Relaxed structures: In2Se

In In2Se, one In atom in 16 was replaced by Cd or Pb. All runs used one cell of 24 atoms, in which the atoms and the lattice relaxed.

In2Se (P63/mmc), relaxed in r2SCAN:
{"group": "P6_3/mmc", "cell": {"a": 4.178, "c": 11.157}, "sites": [["In", "4f", "1/3", "2/3", 0.5926], ["Se", "2b", 0, 0, 0.25]]}

In2Se (P63/mmc), relaxed in PBEsol:
{"group": "P6_3/mmc", "cell": {"a": 4.125, "c": 11.056}, "sites": [["In", "4f", "1/3", "2/3", 0.5926], ["Se", "2b", 0, 0, 0.25]]}

In2Se (P63/mmc), relaxed in r2SCAN+SOC:
{"group": "P6_3/mmc", "cell": {"a": 4.177, "c": 11.142}, "sites": [["In", "4f", "1/3", "2/3", 0.5924], ["Se", "2b", 0, 0, 0.25]]}

In2Se (P63/mmc), relaxed in HSE06:
{"group": "P6_3/mmc", "cell": {"a": 4.18, "c": 11.334}, "sites": [["In", "4f", "1/3", "2/3", 0.595], ["Se", "2b", 0, 0, 0.25]]}

In2Se (P63/mmc), relaxed in HISS:
{"group": "P6_3/mmc", "cell": {"a": 4.171, "c": 11.222}, "sites": [["In", "4f", "1/3", "2/3", 0.5943], ["Se", "2b", 0, 0, 0.25]]}

Cd substituting for In in In2Se (P63/mmc), 1 in 16, relaxed in r2SCAN:
{"group": "P3m1", "cell": {"a": 8.377, "c": 11.1}, "sites": [["Cd", "1a", 0, 0, 0.0952], ["In", "1a", 0, 0, 0.4083], ["In", "1c", "2/3", "1/3", 0.5939], ["In", "1c", "2/3", "1/3", 0.9057], ["In", "3d", 0.1577, 0.3153, 0.9118], ["In", "3d", 0.1705, 0.3411, 0.5943], ["In", "3d", 0.5006, 0.0011, 0.0914], ["In", "3d", 0.5012, 0.0023, 0.4034], ["Se", "1b", "1/3", "2/3", 0.2487], ["Se", "1b", "1/3", "2/3", 0.7399], ["Se", "3d", 0.3342, 0.1671, 0.752], ["Se", "3d", 0.3368, 0.1684, 0.2498]]}

Cd substituting for In in In2Se (P63/mmc), 1 in 16, relaxed in PBEsol:
{"group": "P3m1", "cell": {"a": 8.167, "c": 11.107}, "sites": [["Cd", "1a", 0, 0, 0.0969], ["In", "1a", 0, 0, 0.4075], ["In", "1c", "2/3", "1/3", 0.5903], ["In", "1c", "2/3", "1/3", 0.9059], ["In", "3d", 0, 0.5, 0.0901], ["In", "3d", 0.1577, 0.3154, 0.9126], ["In", "3d", 0.1708, 0.3417, 0.596], ["In", "3d", 0.5005, 0.0009, 0.404], ["Se", "1b", "1/3", "2/3", 0.2464], ["Se", "1b", "1/3", "2/3", 0.758], ["Se", "3d", 0.3344, 0.1672, 0.7515], ["Se", "3d", 0.3347, 0.1673, 0.2441]]}

Cd substituting for In in In2Se (P63/mmc), 1 in 16, relaxed in r2SCAN+SOC:
{"group": "P3m1", "cell": {"a": 8.377, "c": 11.076}, "sites": [["Cd", "1a", 0, 0, 0.0958], ["In", "1a", 0, 0, 0.4092], ["In", "1c", "2/3", "1/3", 0.5935], ["In", "1c", "2/3", "1/3", 0.9058], ["In", "3d", 0.1574, 0.3147, 0.9122], ["In", "3d", 0.1707, 0.3414, 0.5941], ["In", "3d", 0.5005, 0.001, 0.091], ["In", "3d", 0.5012, 0.0023, 0.4035], ["Se", "1b", "1/3", "2/3", 0.2487], ["Se", "1b", "1/3", "2/3", 0.7398], ["Se", "3d", 0.3341, 0.167, 0.7519], ["Se", "3d", 0.3367, 0.1683, 0.2498]]}

Cd substituting for In in In2Se (P63/mmc), 1 in 16, relaxed in HSE06:
{"group": "P3m1", "cell": {"a": 8.384, "c": 11.284}, "sites": [["Cd", "1a", 0, 0, 0.0972], ["In", "1a", 0, 0, 0.4061], ["In", "1c", "2/3", "1/3", 0.596], ["In", "1c", "2/3", "1/3", 0.9027], ["In", "3d", 0.1575, 0.315, 0.9096], ["In", "3d", 0.1706, 0.3412, 0.597], ["In", "3d", 0.5009, 0.0019, 0.4012], ["In", "3d", 0.501, 0.0021, 0.0942], ["Se", "1b", "1/3", "2/3", 0.2499], ["Se", "1b", "1/3", "2/3", 0.7379], ["Se", "3d", 0.3342, 0.1671, 0.7519], ["Se", "3d", 0.337, 0.1685, 0.2494]]}

Pb substituting for In in In2Se (P63/mmc), 1 in 16, relaxed in r2SCAN:
{"group": "P3m1", "cell": {"a": 8.075, "c": 11.706}, "sites": [["In", "1a", 0, 0, 0.406], ["In", "1c", "2/3", "1/3", 0.5921], ["In", "1c", "2/3", "1/3", 0.902], ["In", "3d", 0.0015, 0.5008, 0.0988], ["In", "3d", 0.1663, 0.3326, 0.5888], ["In", "3d", 0.1678, 0.3356, 0.9001], ["In", "3d", 0.502, 0.004, 0.4106], ["Pb", "1a", 0, 0, 0.0824], ["Se", "1b", "1/3", "2/3", 0.2632], ["Se", "1b", "1/3", "2/3", 0.7458], ["Se", "3d", 0.335, 0.1675, 0.7391], ["Se", "3d", 0.3366, 0.1683, 0.2654]]}

Pb substituting for In in In2Se (P63/mmc), 1 in 16, relaxed in PBEsol:
{"group": "P3m1", "cell": {"a": 7.938, "c": 11.669}, "sites": [["In", "1a", 0, 0, 0.4075], ["In", "1c", "2/3", "1/3", 0.5917], ["In", "1c", "2/3", "1/3", 0.9026], ["In", "3d", 0.0019, 0.501, 0.0975], ["In", "3d", 0.1666, 0.3332, 0.5898], ["In", "3d", 0.1675, 0.3349, 0.9005], ["In", "3d", 0.5013, 0.0025, 0.4101], ["Pb", "1a", 0, 0, 0.088], ["Se", "1b", "1/3", "2/3", 0.2631], ["Se", "1b", "1/3", "2/3", 0.7453], ["Se", "3d", 0.3345, 0.1673, 0.7393], ["Se", "3d", 0.3355, 0.1677, 0.2634]]}

Pb substituting for In in In2Se (P63/mmc), 1 in 16, relaxed in r2SCAN+SOC:
{"group": "P3m1", "cell": {"a": 8.079, "c": 11.766}, "sites": [["In", "1a", 0, 0, 0.4038], ["In", "1c", "2/3", "1/3", 0.5963], ["In", "1c", "2/3", "1/3", 0.9015], ["In", "3d", 0, 0.5, 0.1034], ["In", "3d", 0.1648, 0.3297, 0.5873], ["In", "3d", 0.1724, 0.3448, 0.8978], ["In", "3d", 0.5031, 0.0061, 0.4123], ["Pb", "1a", 0, 0, 0.0711], ["Se", "1b", "1/3", "2/3", 0.2624], ["Se", "1b", "1/3", "2/3", 0.7327], ["Se", "3d", 0.3339, 0.1669, 0.7392], ["Se", "3d", 0.3382, 0.1691, 0.2708]]}

Pb substituting for In in In2Se (P63/mmc), 1 in 16, relaxed in HSE06:
{"group": "P3m1", "cell": {"a": 8.011, "c": 11.99}, "sites": [["In", "1a", 0, 0, 0.4084], ["In", "1c", "2/3", "1/3", 0.591], ["In", "1c", "2/3", "1/3", 0.8949], ["In", "3d", 0.0004, 0.5002, 0.103], ["In", "3d", 0.166, 0.3319, 0.8962], ["In", "3d", 0.1676, 0.3353, 0.5897], ["In", "3d", 0.5016, 0.0032, 0.4097], ["Pb", "1a", 0, 0, 0.0879], ["Se", "1b", "1/3", "2/3", 0.2694], ["Se", "1b", "1/3", "2/3", 0.7396], ["Se", "3d", 0.3336, 0.1668, 0.7337], ["Se", "3d", 0.3342, 0.1671, 0.2707]]}

Pb substituting for In in In2Se (P63/mmc), 1 in 16, relaxed in HISS (doubtful: it relaxed to a cell whose proportions differ from the given one's by over 8%):
{"group": "P3m1", "cell": {"a": 7.81, "c": 12.537}, "sites": [["In", "1a", 0, 0, 0.4063], ["In", "1c", "2/3", "1/3", 0.5913], ["In", "1c", "2/3", "1/3", 0.882], ["In", "3d", 0.1648, 0.3296, 0.5883], ["In", "3d", 0.192, 0.3841, 0.9099], ["In", "3d", 0.5034, 0.0067, 0.4139], ["In", "3d", 0.5034, 0.0068, 0.1222], ["Pb", "1a", 0, 0, 0.0501], ["Se", "1b", "1/3", "2/3", 0.2776], ["Se", "1b", "1/3", "2/3", 0.7034], ["Se", "3d", 0.3335, 0.1668, 0.7135], ["Se", "3d", 0.335, 0.1675, 0.282]]}
